Computed properties of Zn2Ge2PAs3 (Amm2)

This crystal was built from Zn2Ge2PAs3 (C2) by rearranging the Zn and Ge atoms into a pattern of space group Amm2.

VASP relaxed the cell in r2SCAN, with PBE PAW potentials (P, Zn, Ge_d, As), a 500 eV cutoff, Gaussian smearing of 0.1 eV. That geometry also served for the hybrid HSE06 (VASP). A copy was also relaxed with PBEsol (GPAW).

Computing times, on virtual CPUs of a shared AMD EPYC server
Method | k-points | One run
r2SCAN (VASP) | 5×5×4 | not given
r2SCAN (GPAW) | 5×5×4 | 17 min on 8 CPUs
PBEsol (GPAW) | 5×5×4 | 7.8 min on 8 CPUs
MVS (VASP) | 5×5×4 | not given
HSE06 (VASP) | 6×6×4 | not given
One run is the wall time to compute the 16-atom cell from scratch, at fixed geometry with those k-points, plus any analysis of its bands, orbitals and charges, which differs between methods. HSE06 (VASP) takes its exact exchange from every second k-point along each axis.

The formation energy's elemental references include orthorhombic P. HSE06 tends to make a metal's bands too wide and its moments too large, so a GGA is often nearer to measurement. The density of states is a broadened average over interpolated bands, and can be 20% or more from the value at the Fermi level itself.

{"space_group": "Amm2 (No. 38)", "abc_angstrom": [7.968, 7.903, 11.204], "angles": [90, 90, 90], "sites": [["P", "2a", 0, 0, 0.3704], ["P", "2b", 0.5, 0, 0.8771], ["Zn", "4c", 0.2435, 0, 0.4833], ["Ge", "4c", 0.2614, 0, 0.0051], ["Zn", "4e", 0.5, 0.2447, 0.2609], ["Ge", "4d", 0, 0.2307, 0.2396], ["As", "2b", 0.5, 0, 0.38], ["As", "2a", 0, 0, 0.869], ["As", "8f", 0.2552, 0.2609, 0.1225]]}

At 0 K, the machine-learned potential PET-OMat-S finds no imaginary vibration in a supercell of 64 atoms. In r2SCAN another ordering, of space group P1, lies 72 meV/atom lower.

Property | Method and value
Formation energy (eV/atom) | r2SCAN gives −0.171, PBEsol gives −0.085
Volume per atom (Å³) | r2SCAN gives 22.05, PBEsol gives 21.88
Density of states within 0.4 eV of E_F (states/eV per atom) | r2SCAN gives 0.14, HSE06 gives 0.07, PBEsol gives 0.17

It has no band gap in r2SCAN. It has none in HSE06 either.